Relaxed structures: Cu2HgSnSe4

Shear strain was applied to Cu2HgSnSe4 between [001] and [110]. The strain is the decrease of the right angle between them, in hundredths of a radian. Only the atoms relaxed in the strained cells.

Cu2HgSnSe4 (I-42m), relaxed in GAM (VASP):
{"group": "I-42m", "cell": {"a": 6.079, "c": 11.858}, "sites": [["Cu", "4d", 0, 0.5, 0.25], ["Hg", "2a", 0, 0, 0], ["Se", "8i", 0.2383, 0.2383, 0.6384], ["Sn", "2b", 0, 0, 0.5]]}

Cu2HgSnSe4 (I-42m), +1.5% shear strain between [001] and [110], relaxed in r2SCAN (our DFT code):
{"group": "Cm", "cell": {"a": 8.293, "b": 8.293, "c": 7.033, "beta": 125.27}, "sites": [["Cu", "4b", 0.4999, 0.2505, 0.5], ["Hg", "2a", 0.0037, 0, 0.0001], ["Se", "2a", 0.3833, 0.5, 0.2824], ["Se", "2a", 0.3993, 0, 0.2845], ["Se", "4b", 0.3563, 0.2426, 0.7165], ["Sn", "2a", 0.0013, 0.5, 0.9999]]}

Cu2HgSnSe4 (I-42m), +1.5% shear strain between [001] and [110], relaxed in PBEsol (our DFT code):
{"group": "Cm", "cell": {"a": 8.224, "b": 8.224, "c": 6.986, "beta": 125.19}, "sites": [["Cu", "4b", 0.0003, 0.2496, 0.5], ["Hg", "2a", 0.003, 0, 0.0001], ["Se", "2a", 0.3873, 0.5, 0.2862], ["Se", "2a", 0.3983, 0, 0.2877], ["Se", "4b", 0.3548, 0.2449, 0.7131], ["Sn", "2a", 0.0012, 0.5, 0.9999]]}

Cu2HgSnSe4 (I-42m), +3% shear strain between [001] and [110], relaxed in r2SCAN (our DFT code):
{"group": "Cm", "cell": {"a": 8.294, "b": 8.293, "c": 6.982, "beta": 124.7}, "sites": [["Cu", "4b", 0.0001, 0.249, 0.5], ["Hg", "2a", 0.007, 0, 0.0001], ["Se", "2a", 0.3822, 0.5, 0.2815], ["Se", "2a", 0.3991, 0, 0.2853], ["Se", "4b", 0.3546, 0.2426, 0.7167], ["Sn", "2a", 0.0025, 0.5, 0.9996]]}

Cu2HgSnSe4 (I-42m), +3% shear strain between [001] and [110], relaxed in PBEsol (our DFT code):
{"group": "Cm", "cell": {"a": 8.225, "b": 8.224, "c": 6.936, "beta": 124.63}, "sites": [["Cu", "4b", 0.0008, 0.2494, 0.5001], ["Hg", "2a", 0.0056, 0, 0], ["Se", "2a", 0.3862, 0.5, 0.2856], ["Se", "2a", 0.3977, 0, 0.2881], ["Se", "4b", 0.3533, 0.245, 0.7132], ["Sn", "2a", 0.0023, 0.5, 0.9997]]}

Cu2HgSnSe4 (I-42m), +3% shear strain between [001] and [110], relaxed in LDA (CP2K):
{"group": "Cm", "cell": {"a": 8.158, "b": 8.157, "c": 6.888, "beta": 124.58}, "sites": [["Cu", "4b", 0.0008, 0.2493, 0.5], ["Hg", "2a", 0.0057, 0, 0], ["Se", "2a", 0.3845, 0.5, 0.2839], ["Se", "2a", 0.3979, 0, 0.2867], ["Se", "4b", 0.3541, 0.2441, 0.7148], ["Sn", "2a", 0.0021, 0.5, 0.9997]]}

Cu2HgSnSe4 (I-42m), +4.5% shear strain between [001] and [110], relaxed in r2SCAN (our DFT code):
{"group": "Cm", "cell": {"a": 8.295, "b": 8.293, "c": 6.932, "beta": 124.13}, "sites": [["Cu", "4b", 0.0001, 0.2484, 0.5], ["Hg", "2a", 0.0109, 0, 0.0004], ["Se", "2a", 0.3809, 0.5, 0.2802], ["Se", "2a", 0.3993, 0, 0.2864], ["Se", "4b", 0.3527, 0.2429, 0.717], ["Sn", "2a", 0.0034, 0.5, 0.999]]}

Cu2HgSnSe4 (I-42m), +4.5% shear strain between [001] and [110], relaxed in PBEsol (our DFT code):
{"group": "Cm", "cell": {"a": 8.226, "b": 8.224, "c": 6.886, "beta": 124.06}, "sites": [["Cu", "4b", 0.0008, 0.2489, 0.5], ["Hg", "2a", 0.0093, 0, 0.0003], ["Se", "2a", 0.3851, 0.5, 0.2846], ["Se", "2a", 0.3979, 0, 0.2891], ["Se", "4b", 0.3514, 0.2452, 0.7134], ["Sn", "2a", 0.0034, 0.5, 0.9991]]}

Cu2HgSnSe4 (I-42m), +4.5% shear strain between [001] and [110], relaxed in LDA (VASP):
{"group": "Cm", "cell": {"a": 8.151, "b": 8.149, "c": 6.831, "beta": 124.01}, "sites": [["Cu", "4b", 0.001, 0.249, 0.5], ["Hg", "2a", 0.0089, 0, 0.0002], ["Se", "2a", 0.3857, 0.5, 0.2858], ["Se", "2a", 0.3979, 0, 0.2899], ["Se", "4b", 0.3511, 0.2454, 0.7125], ["Sn", "2a", 0.0034, 0.5, 0.9992]]}

Cu2HgSnSe4 (I-42m), +4.5% shear strain between [001] and [110], relaxed in GAM (VASP):
{"group": "Cm", "cell": {"a": 8.6, "b": 8.598, "c": 7.168, "beta": 124.24}, "sites": [["Cu", "4b", 0.0005, 0.2494, 0.4998], ["Hg", "2a", 0.0059, 0, 0.0007], ["Se", "2a", 0.3733, 0.5, 0.2749], ["Se", "2a", 0.3987, 0, 0.2784], ["Se", "4b", 0.3593, 0.2385, 0.7236], ["Sn", "2a", 0.0024, 0.5, 0.9993]]}
